Relaxed structures: Zr3InC

One point defect at a time was put into Zr3InC: In vacancy; B interstitial. The perfect cell has 40 atoms. Its lattice was held, and the atoms relaxed.

Zr3InC (Pm-3m), relaxed in PBEsol:
{"group": "Pm-3m", "cell": {"a": 4.526}, "sites": [["C", "1b", 0.5, 0.5, 0.5], ["In", "1a", 0, 0, 0], ["Zr", "3c", 0, 0.5, 0.5]]}

A neutral In vacancy in Zr3InC (Pm-3m), 40-atom cell, relaxed in r2SCAN:
{"group": "Pm-3m", "cell": {"a": 9.135}, "sites": [["C", "8g", 0.248, 0.248, 0.248], ["In", "1b", 0.5, 0.5, 0.5], ["In", "3c", 0, 0.5, 0.5], ["In", "3d", 0, 0, 0.5], ["Zr", "12i", 0, 0.2516, 0.2516], ["Zr", "12j", 0.2517, 0.2517, 0.5]]}

A neutral In vacancy in Zr3InC (Pm-3m), 40-atom cell, relaxed in PBEsol:
{"group": "Pm-3m", "cell": {"a": 9.052}, "sites": [["C", "8g", 0.2485, 0.2485, 0.2485], ["In", "1b", 0.5, 0.5, 0.5], ["In", "3c", 0, 0.5, 0.5], ["In", "3d", 0, 0, 0.5], ["Zr", "12i", 0, 0.2511, 0.2511], ["Zr", "12j", 0.2511, 0.2511, 0.5]]}

A neutral B interstitial in Zr3InC (Pm-3m), 40-atom cell, relaxed in r2SCAN:
{"group": "P4/mmm", "cell": {"a": 9.135, "c": 9.135}, "sites": [["B", "1c", 0.5, 0.5, 0], ["C", "4j", 0.2479, 0.2479, 0], ["C", "4k", 0.2501, 0.2501, 0.5], ["In", "2g", 0, 0, 0.2499], ["In", "2h", 0.5, 0.5, 0.2634], ["In", "4i", 0, 0.5, 0.2502], ["Zr", "4l", 0, 0.2494, 0], ["Zr", "4m", 0, 0.2475, 0.5], ["Zr", "4n", 0.2512, 0.5, 0], ["Zr", "4o", 0.2457, 0.5, 0.5], ["Zr", "8r", 0.2486, 0.2486, 0.2505]]}

A neutral B interstitial in Zr3InC (Pm-3m), 40-atom cell, relaxed in PBEsol:
{"group": "P4/mmm", "cell": {"a": 9.052, "c": 9.052}, "sites": [["B", "1c", 0.5, 0.5, 0], ["C", "4j", 0.2481, 0.2481, 0], ["C", "4k", 0.25, 0.25, 0.5], ["In", "2g", 0, 0, 0.2505], ["In", "2h", 0.5, 0.5, 0.263], ["In", "4i", 0, 0.5, 0.2501], ["Zr", "4l", 0, 0.2486, 0], ["Zr", "4m", 0, 0.2481, 0.5], ["Zr", "4n", 0.25, 0.5, 0], ["Zr", "4o", 0.2462, 0.5, 0.5], ["Zr", "8r", 0.2487, 0.2487, 0.2504]]}
